Relaxed structures: SrRh2

In SrRh2, every Rh atom was replaced by Al or Pt. Each began in the structure of SrRh2, and the atoms and the lattice relaxed within its symmetry.

SrRh2 (Fd-3m), relaxed in PBE (GPAW):
{"group": "Fd-3m", "origin": 2, "cell": {"a": 7.776}, "sites": [["Rh", "16d", 0, 0, 0.5], ["Sr", "8a", 0.125, 0.125, 0.125]]}

SrAl2 (Fd-3m), relaxed in LDA (SIESTA):
{"group": "Fd-3m", "origin": 2, "cell": {"a": 8.094}, "sites": [["Al", "16d", 0, 0, 0.5], ["Sr", "8a", 0.125, 0.125, 0.125]]}

SrAl2 (Fd-3m), held on the lattice of SrRh2, relaxed in PBEsol (our DFT code):
{"group": "Fd-3m", "origin": 2, "cell": {"a": 7.623}, "sites": [["Al", "16d", 0, 0, 0.5], ["Sr", "8a", 0.125, 0.125, 0.125]]}

SrAl2 (Fd-3m), held on the lattice of SrRh2, relaxed in PBE (GPAW):
{"group": "Fd-3m", "origin": 2, "cell": {"a": 7.776}, "sites": [["Al", "16d", 0, 0, 0.5], ["Sr", "8a", 0.125, 0.125, 0.125]]}

SrAl2 (Fd-3m), held on the lattice of SrRh2, relaxed in r2SCAN (our DFT code):
{"group": "Fd-3m", "origin": 2, "cell": {"a": 7.691}, "sites": [["Al", "16d", 0, 0, 0.5], ["Sr", "8a", 0.125, 0.125, 0.125]]}

SrAl2 (Fd-3m), held on the lattice of SrRh2, relaxed in LDA (SIESTA):
{"group": "Fd-3m", "origin": 2, "cell": {"a": 7.565}, "sites": [["Al", "16d", 0, 0, 0.5], ["Sr", "8a", 0.125, 0.125, 0.125]]}
